Relaxed structures: GeSi5N8

One point defect at a time was put into GeSi5N8: Si vacancy (site 4 of 5); Ge-on-Si antisite (site 5 of 5); Si interstitial. The perfect cell has 28 atoms. Its lattice was held, and the atoms relaxed.

A neutral Si vacancy (site 4 of 5) in GeSi5N8 (Pm), 28-atom cell, spin-polarized, relaxed in PBE (Quantum ESPRESSO):
27
Lattice="0 -5.9138 0 7.7226 0 0.0074 -3.8549 2.9569 6.7188" pbc="T T T"
N 5.338 -2.957 0.076
N 5.323 0 0.13
Ge 5.317 -4.431 1.176
Ge 5.317 -1.483 1.176
Si 2.218 -4.447 1.557
Si 2.218 -1.466 1.557
N 1.442 -2.957 2.039
N 1.521 0 2.092
N -0.953 -4.345 2.239
N -0.953 -1.569 2.239
N 3.824 -4.418 2.262
N 3.824 -1.495 2.262
Si -0.129 -2.957 2.779
Si 4.064 -1.486 3.981
Si 4.064 1.486 3.981
N -0.009 -2.957 4.523
N 4.88 -2.957 4.505
N 4.851 0 4.501
N 2.455 -1.491 4.662
N -0.031 0 4.659
N 2.455 1.491 4.662
Si 1.629 -2.957 5.142
Si 1.63 0 5.056
Si -1.443 -2.957 5.56
Si -1.49 0 5.563
N -1.512 -1.481 6.515
N -1.512 1.481 6.515

A neutral Ge-on-Si antisite (site 5 of 5) in GeSi5N8 (Pm), 28-atom cell, relaxed in PBE (Quantum ESPRESSO):
28
Lattice="0 -5.9138 0 7.7226 0 0.0074 -3.8549 2.9569 6.7188" pbc="T T T"
N 5.305 0 0.127
N 5.288 -2.957 0.179
Ge 5.266 -4.442 1.181
Ge 5.266 -1.471 1.181
Si 2.224 -4.436 1.562
Si 2.224 -1.478 1.562
N 1.386 -2.957 1.999
N 1.389 0 2.028
N -0.983 -4.432 2.276
N 3.807 -4.443 2.289
N -0.983 -1.481 2.276
N 3.807 -1.47 2.289
Si -0.21 0 2.742
Si -0.191 -2.957 2.758
Si 4.103 -1.491 3.999
Si 4.103 1.491 3.999
N 0.017 -2.957 4.492
N 4.943 -2.957 4.494
N -0.084 0 4.464
N 4.876 0 4.53
N 2.509 -1.547 4.672
N 2.509 1.547 4.672
Si 1.632 -2.957 5.131
Ge 1.629 0 5.097
Si -1.38 -2.957 5.553
Si -1.43 0 5.563
N -1.436 -1.482 6.526
N -1.436 1.482 6.526

A neutral Si interstitial in GeSi5N8 (Pm), 28-atom cell, relaxed in PBE (Quantum ESPRESSO):
29
Lattice="0 -5.9138 0 7.7226 0 0.0074 -3.8549 2.9569 6.7188" pbc="T T T"
Ge 7.653 -4.435 0.046
N 5.088 -3.037 0.202
N 5.088 0.08 0.202
Si 5.118 -4.435 1.237
Ge 5.195 -1.478 1.177
Si 2.128 -1.478 1.599
Si 2.204 -4.435 1.661
N 1.363 -2.971 2.152
N 1.363 0.014 2.152
N -1.141 -4.435 2.273
N 3.79 -4.435 2.328
N -1.05 -1.478 2.285
N 3.723 -1.478 2.278
Si -0.287 -2.959 2.787
Si -0.287 0.002 2.787
Si 4.017 -1.478 3.963
Si 4.017 1.478 4.063
N -0.084 -2.97 4.527
N 4.877 -2.946 4.452
N -0.084 0.013 4.527
N 4.877 -0.011 4.452
N 2.385 -1.478 4.693
N 2.406 1.478 4.791
Si 1.54 -2.954 5.189
Si 1.54 -0.003 5.189
Si -1.488 -2.965 5.593
Si -1.488 0.008 5.593
N -1.484 -1.478 6.58
N -1.553 1.478 6.559
